Computed properties of NiMo3Se8 (R-3)

NiMo3Se8 was modelled from PdSe2 (Pbca) by replacing 75% of the Pd by Mo in an ordered pattern, then replacing Pd by Ni.

How was it computed?
The geometry is from r2SCAN (our DFT code, 500 eV cutoff) under symmetry constraints. Values from PBEsol (our DFT code) and the machine-learned potential MACE-MPA-0 follow a separate relaxation.

Computing times, on virtual CPUs of a shared AMD EPYC server
Method | k-points | One run
r2SCAN (our DFT code) | 5×5×5 | 2.5 min on 1 CPU
PBEsol (our DFT code) | 5×5×5 | 86 s on 1 CPU
r2SCAN (our DFT code, second run) | 5×5×5 | 85 s on 2 CPUs
v2-sregTM (VASP) | 5×5×5 | not given
HSE06 (VASP) | 3×3×3 | not given
MACE-MPA-0 | n/a | under 1 s on 1 CPU
PBEsol+DMFT (w2dynamics) | 6×6×6 | not given
One run is the wall time to compute the 12-atom cell from scratch, at fixed geometry with those k-points, plus any analysis of its bands, orbitals and charges, which differs between methods. DMFT's k-points and times are for primitive cells, which can have fewer atoms, and one run covers its bands and all the iterations of its loop.

r2SCAN tends to overstate a metal's moments. Bulk NiMo3Se8 was computed with parallel spins. At its relaxed geometry under PBEsol, the lower of two antiparallel starts ends about 40 meV per magnetic atom higher, and no other order was tried. That test may not hold for r2SCAN, which finds much larger moments.

What does the calculation predict?
Method | Formation energy (eV/atom) | Spin moment per atom (μB) | Volume per atom (Å³) | Bulk modulus (GPa)
r2SCAN | n/a | n/a | n/a | n/a
PBEsol | −0.218 | 0.30 | 18.72 | 113
MACE-MPA-0 | −0.226 | n/a | 18.96 | 97

The hybrid HSE06 in our DFT code has no result, as its electronic state failed the program's own checks. Dynamical mean-field theory (PBEsol+DMFT in w2dynamics; U = 3.2 eV and J = 0.53 eV on Mo d; U = 8.5 eV and J = 0.93 eV on Ni d; a static U of 3 eV on Se p) describes the paramagnet at 600 K. Such results depend on U and J, and some true Mott insulators stay metals. The paramagnet is a bad metal, in which d electrons of Mo scatter too strongly to form quasiparticles, so it has no mass enhancement. It has unscreened d moments of up to 1.4 μB.

What is known of its stability?
At 0 K, r2SCAN finds no imaginary vibration at the zone centre.

Where are the atoms?
The crystal is trigonal (R-3). Its primitive cell in POSCAR format:
NiMo3Se8
1.0
6.2108 -0.007 -0.0056
-0.0072 6.2108 -0.0059
-0.0086 -0.0083 6.2108
Se Mo Ni
8 3 1
Direct
0.124 0.1231 0.3789
0.876 0.8769 0.6211
0.3711 0.8711 0.8711
0.6289 0.1289 0.1289
0.6231 0.3789 0.624
0.3769 0.6211 0.376
0.8789 0.624 0.1231
0.1211 0.376 0.8769
0 0 0
0.5 0 0.5
0.5 0.5 0
0 0.5 0.5